Monoclinic Ca2RuMnO6 from first principles

The starting structure is Materials Project mp-1227575.

Method
VASP relaxed the atoms and the lattice in PBE+U, with PBE PAW potentials (O, Ca_pv, Mn_pv, Ru_pv), a 520 eV cutoff, Gaussian smearing of 0.05 eV, U = 3.9 eV on Mn d and 5×4×3 k-points along the computed cell's own vectors. r2SCAN was run once at that geometry, with no U, from the same starting spins. The spins are collinear and spin–orbit coupling is left out, so no moment has an orbital part. An atom's moment is the part within a sphere round it, so the atoms' moments needn't add up to the cell's. In a test, such moments on V to Ni lay typically 0.2 to 0.4 μB from measured ordered moments. In a test, a search of spin orders like the one below ended with antiparallel spins for three in four known antiferromagnets, and with parallel ones for seven in eight ferromagnets.

Computing times, on virtual CPUs of a shared Intel Xeon server
Method | k-points | Work | Runs | Total CPU time
PBE+U (VASP) | 5×4×3 | 1 cell of 20 atoms, relaxed | 8 | 3.9 h
r2SCAN (VASP) | 5×4×3 | 1 cell of 20 atoms, fixed geometry | 1 | 49 min
A total includes any relaxation, mostly from another method's geometry, and further runs for band edges, spin states, other properties or references, whose cells and meshes can differ.

In a metal, r2SCAN tends to overstate moments. The PBE+U formation energy is against the pure elements, each relaxed by the same method but with no U on Mn. It includes the fitted corrections of Wang et al. (2021) that the Materials Project uses: −0.687 eV for each O and −1.668 eV for each Mn. In a test on known compounds, such values lay typically 0.05 eV per atom from measured enthalpies, and over 0.18 in one case of ten. It doesn't show whether the crystal is stable against other compounds.

Structure
The crystal is monoclinic, P21/c (No. 14), with a = 5.447 Å, b = 5.623 Å, c = 9.260 Å, β = 125.4°. These and the sites are of the conventional cell, and the computed one has 20 atoms.

Element | Site | Position | Spin moment in PBE+U (μB) | Spin moment in r2SCAN (μB)
O | 4e | 0.3552, 0.2123, 0.0490 | −0.14 | −0.13
O | 4e | 0.2582, 0.6981, 0.0488 | −0.13 | −0.12
O | 4e | 0.1537, 0.0287, 0.2467 | −0.12 | −0.08
Ca | 4e | 0.2631, 0.4435, 0.2504 | −0.02 | −0.01
Mn | 2a | 0, 0, 0 | 3.79 | 3.54
Ru | 2d | 1/2, 0, 1/2 | −1.73 | −1.78

Results
Property | Method and value
Net spin moment of the 20-atom cell | PBE+U gives 2.25 μB, r2SCAN gives 2.01 μB
Formation energy | PBE+U gives −2.430 eV/atom
Volume | PBE+U gives 11.55 Å³ per atom

In PBE+U the state given has antiparallel spins that don't cancel, and no gap or one of under 0.1 eV. Its spins started with sizes of 5 μB on Mn and 2 μB on Ru. The crystal was first relaxed from a start with parallel spins, and two other patterns of signs were then tried at that geometry. The lower lay 77 meV per atom of Mn or Ru below the first state, so it was relaxed in its turn and is the one given. The first had parallel spins, with a net moment of 13.98 μB for this cell. An order that wasn't tried may lie lower. The relaxation kept the symmetry of the atoms and their starting spins. Any distortions of under 0.02 Å were then averaged out.